Relaxed structures: Fe2GeSi

In Fe2GeSi, every Ge atom was replaced by Ga or Sn. Each began in the structure of Fe2GeSi, and the atoms and the lattice relaxed within its symmetry.

Fe2SnSi (P-6m2), held on the lattice of Fe2GeSi, spin-polarized, relaxed in PBEsol:
{"group": "P-6m2", "cell": {"a": 4.868, "c": 7.674}, "sites": [["Fe", "6n", 0.1699, 0.3398, 0.2379], ["Si", "1a", 0, 0, 0], ["Si", "1c", "1/3", "2/3", 0], ["Si", "1d", "1/3", "2/3", 0.5], ["Sn", "1b", 0, 0, 0.5], ["Sn", "2i", "2/3", "1/3", 0.2391]]}
